Computed properties of Lu6ZnAl5 (Cmmm)

This crystal was modelled from Sc6ZnAl5 (Cmmm) by replacing Sc by Lu.

How was it computed?
Structure relaxed by r2SCAN in the program VASP. Also run on that structure: BEEF-vdW (VASP). Relaxed separately: PBEsol (VASP) and the machine-learned potential PET-OMat-S.

Computing times, on virtual CPUs of a shared Intel Xeon server
Method | k-points | One run
r2SCAN (VASP) | 7×7×5 | not given
r2SCAN (GPAW) | 7×7×5 | 18 min on 8 CPUs
PBEsol (VASP) | 7×7×5 | not given
BEEF-vdW (VASP) | 7×7×5 | not given
PET-OMat-S | n/a | under 1 s on 1 CPU
One run is the wall time to compute the 12-atom cell from scratch, at fixed geometry with those k-points, plus any analysis of its bands, orbitals and charges, which differs between methods.

BEEF-vdW is a GGA with nonlocal correlation for dispersion forces, fitted with surface chemistry in mind. The density of states is a broadened average over interpolated bands, and can be 20% or more from the value at the Fermi level itself.

Where are the atoms?
data_Lu6ZnAl5
_symmetry_space_group_name_H-M 'Cmmm'
_symmetry_Int_Tables_number 65
_cell_length_a 4.935
_cell_length_b 14.816
_cell_length_c 6.989
_cell_angle_alpha 90
_cell_angle_beta 90
_cell_angle_gamma 90
loop_
_atom_site_label
_atom_site_fract_x
_atom_site_fract_y
_atom_site_fract_z
Al1 0 0.5 0.5
Al2 0 0.1672 0
Al3 0 0.1676 0.5
Lu1 0 0 0.2464
Lu2 0 0.3351 0.2486
Zn1 0 0.5 0

What is known of its stability?
At 0 K, PET-OMat-S finds almost no stiffness against one strain.

What does the calculation predict?
Formation energy (eV/atom): r2SCAN gives −0.421, PBEsol gives −0.384, PET-OMat-S gives −0.373
Volume per atom (Å³): r2SCAN gives 21.29, PBEsol gives 20.80, PET-OMat-S gives 21.71
Density of states within 0.4 eV of E_F (states/eV per atom): r2SCAN gives 0.42, PBEsol gives 0.46, BEEF-vdW gives 0.47

It has no band gap in r2SCAN, and the states at the Fermi level are mainly Lu d.